Crystal record: Ag2TcI6 (R-3)

The starting structure is a calculated one, made by putting other elements into a structure from the Materials Project or the Crystallography Open Database and relaxing it with the learned potential PET-OMat.

The geometry is from r2SCAN+rVV10 (our DFT code, 500 eV cutoff) under symmetry constraints. Single-point runs followed with the hybrid HSE06 (our DFT code). Values from rVV10 (our DFT code) follow a separate relaxation.

Computing times, on virtual CPUs of a shared AMD EPYC server
Method | k-points | One run
r2SCAN+rVV10 (our DFT code) | 5×5×5 | 66 s on 1 CPU
r2SCAN+rVV10 (VASP) | 5×5×5 | not given
rVV10 (our DFT code) | 5×5×5 | 54 s on 1 CPU
r2SCAN (our DFT code) | 5×5×5 | 43 s on 1 CPU
HSE06 (our DFT code) | 5×5×5 | 1.7 min on 8 CPUs
One run is the wall time to compute the 9-atom cell from scratch, at fixed geometry with those k-points, plus any analysis of its bands, orbitals and charges, which differs between methods.

The formation energy's elemental references include the I2 molecule. HSE06 tends to make a metal's bands too wide and its moments too large, so a GGA is often nearer to measurement. The density of states is a broadened average over interpolated bands, and can be 20% or more from the value at the Fermi level itself.

Property | Method and value
Formation energy (eV/atom) | r2SCAN+rVV10 gives −0.417, rVV10 gives −0.452
Volume per atom (Å³) | r2SCAN+rVV10 gives 31.61, rVV10 gives 32.53
Bulk modulus (GPa) | rVV10 gives 27
Density of states at E_F (states/eV per atom) | r2SCAN+rVV10 gives 1.00, HSE06 gives 0.80, rVV10 gives 1.03
Shear modulus (GPa) | rVV10 gives 11
Highest phonon at Γ (cm⁻¹) | rVV10 gives 165

It has no band gap in r2SCAN+rVV10, and the states at the Fermi level are mainly Tc d and I p. It has none in HSE06 either. PBEsol+DMFT in the program w2dynamics has no result, as its moments came out too far above those with which the cell was relaxed.

At 0 K, rVV10 finds no imaginary vibration at the zone centre.

Trigonal, R-3 (No. 148, hexagonal axes), with a = 7.257 Å, c = 18.717 Å
Tc 3a (0, 0, 0)
Ag 6c (0, 0, 0.3279)
I 18f (0.0086, 0.3101, 0.0834)